Relaxed structures: Cu2MnSiTe4

In Cu2MnSiTe4 at 4 GPa, every Si atom was replaced by Ti, Sn or Pb. Each began in the structure of Cu2MnSiTe4, and the atoms and the lattice relaxed at 4 GPa within its symmetry.

Cu2MnTiTe4 (I-42m), at 4 GPa, spin-polarized, relaxed in PBEsol (VASP):
{"group": "I-42m", "cell": {"a": 5.87, "c": 11.784}, "sites": [["Cu", "4d", 0, 0.5, 0.25], ["Mn", "2a", 0, 0, 0], ["Te", "8i", 0.2495, 0.2495, 0.368], ["Ti", "2b", 0, 0, 0.5]]}

Cu2MnSnTe4 (I-42m), at 4 GPa, spin-polarized, relaxed in PBEsol (VASP):
{"group": "I-42m", "cell": {"a": 5.947, "c": 11.905}, "sites": [["Cu", "4d", 0, 0.5, 0.25], ["Mn", "2a", 0, 0, 0], ["Sn", "2b", 0, 0, 0.5], ["Te", "8i", 0.2335, 0.2335, 0.8617]]}

Cu2MnPbTe4 (I-42m), at 4 GPa, spin-polarized, relaxed in PBEsol (VASP):
{"group": "I-42m", "cell": {"a": 5.976, "c": 11.99}, "sites": [["Cu", "4d", 0, 0.5, 0.25], ["Mn", "2a", 0, 0, 0], ["Pb", "2b", 0, 0, 0.5], ["Te", "8i", 0.2201, 0.2201, 0.8582]]}
